Pb5GeTe6 (C2/m)

This crystal was derived from Pb5SnTe6 (C2/m) by replacing Sn by Ge.

Method
r2SCAN: meta-GGA DFT (our DFT code), gave the structure
HSE06: hybrid DFT (our DFT code), at the r2SCAN geometry
PBEsol: plane-wave DFT (our DFT code), relaxed for itself

Computing times, on virtual CPUs of a shared AMD EPYC server
Method | k-points | One run
r2SCAN (our DFT code) | 4×4×3 | 84 s on 1 CPU
r2SCAN (VASP) | 4×4×3 | not given
PBEsol (our DFT code) | 4×4×3 | 60 s on 1 CPU
SCAN+rVV10 (VASP) | 4×4×3 | not given
B3LYP (VASP) | 2×2×2 | not given
HSE06 (our DFT code) | 2×2×2 | 92 s on 1 CPU
One run is the wall time to compute the 12-atom cell from scratch, at fixed geometry with those k-points, plus any analysis of its bands, orbitals and charges, which differs between methods. Semilocal runs correct the energies, forces and stresses of HSE06 (our DFT code) for a coarse k-mesh, and a single run's time leaves them out.

Spin-orbit coupling is left out of the properties listed below, though the crystal holds Pb and Te. The HSE06 k-mesh is coarse, which can put its gap about 0.1 eV off.

Structure
{"space_group": "C2/m (No. 12)", "abc_angstrom": [7.904, 13.67, 7.897], "angles": [90, 109.43, 90], "sites": [["Ge", "2d", 0, 0.5, 0.5], ["Te", "4i", 0.7355, 0, 0.2544], ["Te", "8j", 0.2622, 0.1586, 0.2615], ["Pb", "2a", 0, 0, 0], ["Pb", "4g", 0, 0.3301, 0], ["Pb", "4h", 0, 0.1662, 0.5]]}

Ge has 6 Te at 3.07 to 3.10 Å.

Stability
The polar vibrations of monochalcogenides of Ge, Sn or Pb are sensitive to the pseudopotential, the basis and, with a narrow gap or none, the k-mesh. Under one functional, two programs can differ on them by tens of cm⁻¹, and even on whether the cell is stable, so a difference between methods needn't come from the functional. At 0 K, PBEsol finds it unstable, with imaginary vibration at the zone centre (down to 30i cm⁻¹).

Properties
Property | Method and value
Band gap (eV) | r2SCAN gives 0.94, HSE06 gives 1.11, PBEsol gives 0.56
Formation energy (eV/atom) | r2SCAN gives −0.406, PBEsol gives −0.310
Volume per atom (Å³) | r2SCAN gives 33.52, PBEsol gives 32.11
Bulk modulus (GPa) | PBEsol gives 46
Shear modulus (GPa) | PBEsol gives 29
Debye temperature from elasticity (K) | PBEsol gives 196

In r2SCAN the gap is nearly direct; the valence edge is mainly Te p and Pb s; the conduction edge is mainly Pb p, Ge p and Te s. The tight-binding model GFN1-xTB disagrees on the bulk modulus, giving 94 GPa. The hybrid B3LYP in the program VASP disagrees on the band gap, giving 1.60 eV.